Computed properties of In2Ga2BN5 (Cm)

This crystal was built from In2Ga2BP5 (Cm; itself made from GaP by substitution) by replacing P by N.

VASP relaxed the cell in r2SCAN, with PBE PAW potentials (B, N, Ga_d, In_d), a 520 eV cutoff, Gaussian smearing of 0.02 eV. That geometry also served for the hybrid HSE06 (VASP). A copy was also relaxed with PBEsol (VASP).

Computing times, on virtual CPUs of a shared Intel Xeon server
Method | k-points | One run
r2SCAN (VASP) | 8×6×8 | 2.7 min on 8 CPUs
PBEsol (VASP) | 8×6×8 | 4 min on 2 CPUs
HLE17 (VASP) | 8×6×8 | 7.6 min on 2 CPUs
LAK (VASP) | 8×6×8 | 6.7 min on 4 CPUs
HSE06 (VASP) | 5×3×5 | 15 min on 16 CPUs
One run is the wall time to compute the 10-atom cell from scratch, at fixed geometry with those k-points, plus any analysis of its bands, orbitals and charges, which differs between methods.

A machine-learned potential finds that this structure, once disturbed, distorts and gains at least 70 meV per atom.

{"space_group": "Cm (No. 8)", "abc_angstrom": [16.818, 3.194, 4.511], "angles": [90, 105.48, 90], "sites": [["B", "2a", 0.3936, 0, 0.3579], ["N", "2a", 0.4763, 0, 0.2797], ["N", "2a", 0.8902, 0, 0.5637], ["N", "2a", 0.315, 0, 0.0759], ["N", "2a", 0.7099, 0, 0.4628], ["N", "2a", 0.1084, 0, 0.912], ["Ga", "2a", 0.8078, 0, 0.8025], ["Ga", "2a", 0.2129, 0, 0.2202], ["In", "2a", 0.9875, 0, 0.9783], ["In", "2a", 0.5982, 0, 0.597]]}

Band gap (eV): r2SCAN gives 1.04, HSE06 gives 1.80, PBEsol gives 0.70
Formation energy (eV/atom): r2SCAN gives −0.328, PBEsol gives −0.291
Volume per atom (Å³): r2SCAN gives 11.68, PBEsol gives 11.55
Harmonic-mean electron mass (m_e): r2SCAN gives 0.155, PBEsol gives 0.136

In r2SCAN the gap is direct; the valence edge is mainly N p; the conduction edge is mainly N s and In s. The tight-binding model GFN1-xTB disagrees on the volume per atom, giving 12.73 Å³.

At 0 K, the machine-learned potential PET-MAD-S 1.6 finds it unstable, with imaginary vibration at the zone centre (down to 356i cm⁻¹).